Crystal record: FePtNi2 (F-43m)

FePtNi2 was derived from FeCoNi2 (F-43m; itself made from Ni3Fe by substitution) by replacing Co by Pt.

Method
We optimised the atoms and lattice with plane-wave PBEsol in Quantum ESPRESSO, keeping the symmetry. We then ran r2SCAN (VASP) on the result. For comparison we relaxed it with the machine-learned potential MACE-MPA-0.

Computing times, on virtual CPUs of a shared server
Method | k-points | One run
PBEsol (Quantum ESPRESSO) | 13×13×13 | 1.7 min on 2 CPUs
r2SCAN (VASP) | 13×13×13 | not given
MACE-MPA-0 | n/a | under 1 s on 1 CPU
One run is the wall time to compute the 4-atom cell from scratch, at fixed geometry with those k-points, plus any analysis of its bands, orbitals and charges, which differs between methods.

A machine-learned potential finds that this structure, once disturbed, distorts and gains at least 135 meV per atom. The density of states is a broadened average over interpolated bands, and can be 20% or more from the value at the Fermi level itself. The properties listed below are for a state without spin. A further run found that under PBEsol a magnetic state lies lower, so the missing moment comes from the set-up and isn't that functional's prediction. The Fermi velocity is from interpolated bands, which at times puts it 10 to 20% too low.

Properties
Formation energy (eV/atom): PBEsol gives 0.235, MACE-MPA-0 gives −0.033
Volume per atom (Å³): PBEsol gives 11.64, MACE-MPA-0 gives 12.66
Density of states at E_F (states/eV per atom): PBEsol gives 2.48, r2SCAN gives 2.21
Mean Fermi velocity (10⁵ m/s): PBEsol gives 1.5, r2SCAN gives 1.7

It has no band gap in PBEsol, and the states at the Fermi level are mainly Fe d and Ni d.

Stability
At 0 K, MACE-MPA-0 finds it unstable against strain. In PBEsol it is unstable against its elements, as long as it has no moment.

Structure
The crystal is cubic (F-43m). Its primitive cell in fractional coordinates:
a, b, c = 4.038, 4.038, 4.038 Å; α, β, γ = 60°, 60°, 60°
Fe 0 0 0
Pt 0.75 0.75 0.75
Ni 0.25 0.25 0.25
Ni 0.5 0.5 0.5